Computed properties of Ni2AuAl5 (P2)

This crystal was modelled from Ni2AgAl5 (P2; itself made from Al by substitution) by replacing Ag by Au.

The geometry is from r2SCAN (VASP, 500 eV cutoff) under symmetry constraints. Values from the machine-learned potential SevenNet-l3i5 follow a separate relaxation.

Computing times, on virtual CPUs of a shared Intel Xeon server
Method | k-points | One run
r2SCAN (VASP) | 9×8×9 | not given
r2SCAN (GPAW) | 9×8×9 | 5.6 min on 8 CPUs
v2-sregTM (VASP) | 9×8×9 | not given
SevenNet-l3i5 | n/a | under 1 s on 1 CPU
PBEsol+DMFT (w2dynamics) | 8×8×6 | not given
One run is the wall time to compute the 8-atom cell from scratch, at fixed geometry with those k-points, plus any analysis of its bands, orbitals and charges, which differs between methods. DMFT's k-points and times are for primitive cells, which can have fewer atoms, and one run covers its bands and all the iterations of its loop.

The properties listed below are for a state with no moment on Ni. The density of states is a broadened average over interpolated bands, and can be 20% or more from the value at the Fermi level itself.

Formation energy (eV/atom): r2SCAN gives −0.312, SevenNet-l3i5 gives −0.326
Volume per atom (Å³): r2SCAN gives 13.93, SevenNet-l3i5 gives 14.23
Density of states at E_F (states/eV per atom): r2SCAN gives 0.29

It has no band gap in r2SCAN. The force field EAM disagrees on the volume per atom, giving 15.46 Å³. Dynamical mean-field theory (PBEsol+DMFT in w2dynamics; U = 8.5 eV and J = 0.93 eV on Ni d) describes the paramagnet at 600 K. Such results depend on U and J. The paramagnet is a Fermi liquid. It has a mass enhancement of 1.1 and no large unscreened d moment.

At 0 K, SevenNet-l3i5 finds it unstable against strain.

The crystal is monoclinic (P2). Its primitive cell in extended XYZ format, in Å:
8
Lattice="4.7247 0 0.1513 0 5.286 0 -1.4333 0 4.4162" pbc="T T T"
Al 0 2.48 0
Al -0.717 4.056 2.208
Al 2.362 4.058 0.076
Al 1.646 0.068 2.284
Al 1.646 2.668 2.284
Ni 0 5.056 0
Ni 2.362 1.401 0.076
Au -0.717 1.357 2.208